HfZrGeSiS8 (I-4)

This crystal was derived from Hf2GeSiO8 (I-4; itself made from HfGeO4 by substitution) by replacing 50% of the Hf by Zr in an ordered pattern, then replacing O by S.

PBE: plane-wave DFT (VASP), gave the structure
HSE06@PBE: hybrid DFT (GPAW), at the PBE geometry
MACE-MPA-0: machine-learned potential, relaxed for itself

Computing times, on virtual CPUs of a shared server
Method | k-points | One run
PBE (VASP) | 6×6×6 | not given
HSE06@PBE (GPAW) | 3×3×3 | 4.8 min on 4 CPUs
MACE-MPA-0 | n/a | under 1 s on 1 CPU
One run is the wall time to compute the 12-atom cell from scratch, at fixed geometry with those k-points, plus any analysis of its bands, orbitals and charges, which differs between methods.

The HSE06@PBE k-mesh misses a band edge, which was reached by a step of 0.51 eV along the PBE bands. The formation energy's elemental references include the S8 molecule.

The crystal is tetragonal (I-4). Its primitive cell in extended XYZ format, in Å:
12
Lattice="5.9111 0 0 0 5.9111 0 -2.9556 -2.9556 6.6219" pbc="T T T"
S 1.052 -1.4 4.423
S 1.652 4.861 1.154
S 4.259 1.05 1.154
S -1.052 1.4 4.423
S -1.905 -1.304 5.468
S 1.556 1.904 2.199
S 4.355 4.008 2.199
S 1.905 1.304 5.468
Si 0 2.956 3.311
Ge 0 0 0
Zr 2.956 2.956 0
Hf 2.956 0 3.311

Hf has 8 S at 2.61 to 2.73 Å; Zr has 8 S at 2.58 to 2.81 Å; Si has 4 S at 2.18 Å.

Band gap (eV): PBE gives 0.24, HSE06@PBE gives 1.10
Formation energy (eV/atom): PBE gives −0.827, MACE-MPA-0 gives −0.858
Volume per atom (Å³): PBE gives 19.28, MACE-MPA-0 gives 19.02
Bulk modulus (GPa): MACE-MPA-0 gives 92

At 0 K, MACE-MPA-0 finds no imaginary vibration in a supercell of 48 atoms.